Relaxed structures: Mg6Pd5Sn

One point defect at a time was put into Mg6Pd5Sn: Pd vacancy (site 3 of 3); N interstitial. The perfect cell has 24 atoms. Its lattice was held, and the atoms relaxed.

Mg6Pd5Sn (C2/m), relaxed in r2SCAN:
{"group": "C2/m", "cell": {"a": 8.054, "b": 13.405, "c": 4.464, "beta": 123.66}, "sites": [["Mg", "4i", 0.2225, 0, 0.2227], ["Mg", "8j", 0.2352, 0.1742, 0.7352], ["Pd", "2c", 0, 0, 0.5], ["Pd", "4g", 0, 0.1693, 0], ["Pd", "4h", 0, 0.3418, 0.5], ["Sn", "2b", 0, 0.5, 0]]}

Mg6Pd5Sn (C2/m), relaxed in PBEsol:
{"group": "C2/m", "cell": {"a": 8.034, "b": 13.336, "c": 4.439, "beta": 123.54}, "sites": [["Mg", "4i", 0.2227, 0, 0.2229], ["Mg", "8j", 0.2353, 0.1743, 0.7353], ["Pd", "2c", 0, 0, 0.5], ["Pd", "4g", 0, 0.1692, 0], ["Pd", "4h", 0, 0.3417, 0.5], ["Sn", "2b", 0, 0.5, 0]]}

A neutral Pd vacancy (site 3 of 3) in Mg6Pd5Sn (C2/m), 24-atom cell, relaxed in r2SCAN:
23
Lattice="-2.232 -3.352 -6.7023 2.232 3.352 -6.7023 4.4639 -6.7039 0" pbc="T T T"
Pd 0.032 0.039 -11.17
Mg 2.221 -1.562 -11.072
Mg 2.226 -5.165 -11.031
Mg 4.475 -4.931 -9.024
Pd 2.214 -3.34 -8.993
Mg 0.01 -1.742 -9.04
Pd 2.232 0 -8.815
Pd 0 -3.352 -6.761
Mg 2.231 -8.517 -6.727
Mg 2.233 -4.891 -6.727
Pd 4.464 -3.352 -6.698
Mg 2.234 -1.896 -6.701
Mg 2.23 1.896 -6.701
Sn 0.063 0.004 -6.641
Sn 4.401 -0.004 -6.641
Pd 2.232 -6.704 -4.567
Pd 2.232 0 -4.609
Pd 2.2 -3.391 -4.467
Mg 0.011 -1.79 -4.37
Mg 4.469 -4.89 -4.329
Mg 2.22 -5.125 -2.321
Mg 2.222 -1.61 -2.338
Pd 0.018 -0.012 -2.291

A neutral Pd vacancy (site 3 of 3) in Mg6Pd5Sn (C2/m), 24-atom cell, relaxed in PBEsol:
23
Lattice="-2.2194 -3.3482 -6.6681 2.2194 3.3482 -6.6681 4.4388 -6.6963 0" pbc="T T T"
Pd 0.034 0.043 -11.126
Mg 2.213 -5.169 -10.963
Mg 2.208 -1.557 -11.015
Mg 4.447 -4.929 -8.978
Mg 0.005 -1.73 -8.994
Pd 2.199 -3.33 -8.949
Pd 2.219 0 -8.769
Mg 2.221 -8.5 -6.705
Mg 2.218 -4.892 -6.705
Pd 0 -3.348 -6.729
Pd 4.439 -3.348 -6.661
Mg 2.218 -1.896 -6.671
Mg 2.221 1.896 -6.671
Sn 0.072 0.011 -6.593
Sn 4.367 -0.011 -6.593
Pd 2.219 0 -4.577
Pd 2.219 -6.696 -4.546
Pd 2.186 -3.391 -4.458
Mg 4.445 -4.876 -4.295
Mg 0.011 -1.791 -4.347
Mg 2.211 -5.116 -2.31
Mg 2.214 -1.619 -2.325
Pd 0.021 -0.018 -2.281

A neutral N interstitial in Mg6Pd5Sn (C2/m), 24-atom cell, relaxed in r2SCAN:
25
Lattice="-2.232 -3.352 -6.7023 2.232 3.352 -6.7023 4.4639 -6.7039 0" pbc="T T T"
Pd 4.48 -6.364 -11.152
N -0.007 -1.739 -11.198
Mg 2.135 -1.596 -11.078
Mg 2.214 -5.229 -11.027
Mg -0.012 -1.883 -9.132
Mg 4.467 -4.881 -8.997
Pd 2.221 -3.439 -8.977
Pd 2.247 -6.747 -8.789
Pd 2.201 -0.019 -8.771
Sn -0.026 -0.075 -6.863
Mg 2.246 -8.603 -6.799
Pd -0.003 -3.374 -6.78
Mg 2.221 -1.948 -6.77
Mg 2.22 -4.908 -6.686
Pd 4.463 -3.37 -6.686
Sn 4.493 -0.144 -6.662
Mg 2.239 1.776 -6.581
Pd 2.19 -6.751 -4.591
Pd 2.294 -0.481 -4.534
Mg 4.552 -5.044 -4.389
Pd 2.232 -3.445 -4.44
Mg 0.034 -1.787 -4.4
Mg 2.235 -5.17 -2.367
Mg 2.221 -1.742 -2.249
Pd 0.009 -0.129 -2.225

A neutral N interstitial in Mg6Pd5Sn (C2/m), 24-atom cell, relaxed in PBEsol:
25
Lattice="-2.2194 -3.3482 -6.6681 2.2194 3.3482 -6.6681 4.4388 -6.6963 0" pbc="T T T"
N -0.006 -1.745 -11.151
Pd 4.458 -6.386 -11.092
Mg 2.207 -5.221 -10.973
Mg 2.143 -1.598 -11.021
Mg -0.009 -1.873 -9.076
Mg 4.441 -4.885 -8.949
Pd 2.206 -3.436 -8.934
Pd 2.234 -6.74 -8.746
Pd 2.191 -0.018 -8.728
Mg 2.227 -8.595 -6.761
Sn -0.031 -0.077 -6.81
Mg 2.205 -4.898 -6.651
Pd -0.007 -3.368 -6.738
Pd 4.436 -3.367 -6.652
Mg 2.208 -1.946 -6.735
Sn 4.463 -0.139 -6.63
Mg 2.223 1.778 -6.57
Pd 2.186 -6.76 -4.572
Pd 2.282 -0.459 -4.516
Mg 4.51 -5.033 -4.364
Pd 2.222 -3.426 -4.415
Mg 0.034 -1.789 -4.371
Mg 2.22 -5.17 -2.354
Mg 2.212 -1.732 -2.238
Pd 0.011 -0.125 -2.217
